Relaxed structures: Ca3PCl3

In Ca3PCl3, every Cl atom was replaced by F or I. Each began in the structure of Ca3PCl3, and the atoms and the lattice relaxed within its symmetry.

Ca3PF3 (Pm-3m), unstable to distortion according to a learned potential, relaxed in PBE (VASP):
{"group": "Pm-3m", "cell": {"a": 5.302}, "sites": [["Ca", "3d", 0, 0, 0.5], ["F", "3c", 0, 0.5, 0.5], ["P", "1a", 0, 0, 0]]}
